Relaxed structures: CdHg3S3Se

In CdHg3S3Se, a fraction x of the Hg atoms was replaced by Mg. Every composition used one cell of 8 atoms with 3 of these sites, and the atoms and the lattice relaxed.

CdHg3S3Se (Amm2), relaxed in MS2 (VASP):
{"group": "Amm2", "cell": {"a": 4.227, "b": 8.451, "c": 11.952}, "sites": [["Cd", "2b", 0.5, 0, 0.492], ["Hg", "2b", 0.5, 0, 0.0021], ["Hg", "4d", 0, 0.2464, 0.2526], ["S", "2a", 0, 0, 0.1257], ["S", "4e", 0.5, 0.2484, 0.8757], ["Se", "2a", 0, 0, 0.6235]]}

CdMgHg2S3Se (Pm), relaxed in PBEsol (VASP):
{"group": "Pm", "cell": {"a": 7.16, "b": 4.172, "c": 7.217, "beta": 109.5}, "sites": [["Cd", "1b", 0.4983, 0.5, 0.5098], ["Hg", "1a", 0.0059, 0, 0.5054], ["Hg", "1b", 0.0019, 0.5, 0.0011], ["Mg", "1a", 0.4988, 0, 0.9852], ["S", "1a", 0.1337, 0, 0.8792], ["S", "1b", 0.1249, 0.5, 0.3758], ["S", "1b", 0.6195, 0.5, 0.8807], ["Se", "1a", 0.6169, 0, 0.3627]]}

CdMgHg2S3Se (Pm), relaxed in MS2 (VASP):
{"group": "Pm", "cell": {"a": 7.193, "b": 4.185, "c": 7.263, "beta": 109.54}, "sites": [["Cd", "1b", 0.4988, 0.5, 0.5102], ["Hg", "1a", 0.0023, 0, 0.5047], ["Hg", "1b", 0.003, 0.5, 0.0016], ["Mg", "1a", 0.4996, 0, 0.9855], ["S", "1a", 0.1365, 0, 0.879], ["S", "1b", 0.1249, 0.5, 0.3759], ["S", "1b", 0.6187, 0.5, 0.8817], ["Se", "1a", 0.6162, 0, 0.3614]]}

CdMg2HgS3Se (Amm2), relaxed in PBEsol (VASP):
{"group": "Amm2", "cell": {"a": 4.139, "b": 8.283, "c": 11.486}, "sites": [["Cd", "2b", 0.5, 0, 0.4939], ["Hg", "2b", 0.5, 0, 0.9998], ["Mg", "4d", 0, 0.2433, 0.2535], ["S", "2a", 0, 0, 0.1315], ["S", "4e", 0.5, 0.2498, 0.3682], ["Se", "2a", 0, 0, 0.6313]]}

CdMg2HgS3Se (Amm2), relaxed in MS2 (VASP):
{"group": "Amm2", "cell": {"a": 4.145, "b": 8.309, "c": 11.549}, "sites": [["Cd", "2b", 0.5, 0, 0.4949], ["Hg", "2b", 0.5, 0, 0.9991], ["Mg", "4d", 0, 0.2433, 0.2533], ["S", "2a", 0, 0, 0.133], ["S", "4e", 0.5, 0.2492, 0.367], ["Se", "2a", 0, 0, 0.6324]]}

CdMg3S3Se (Amm2), relaxed in MS2 (VASP):
{"group": "Amm2", "cell": {"a": 4.08, "b": 8.187, "c": 11.503}, "sites": [["Cd", "2b", 0.5, 0, 0.4926], ["Mg", "2b", 0.5, 0, 0.0009], ["Mg", "4d", 0, 0.2405, 0.2534], ["S", "2a", 0, 0, 0.1247], ["S", "4e", 0.5, 0.2414, 0.8712], ["Se", "2a", 0, 0, 0.6327]]}
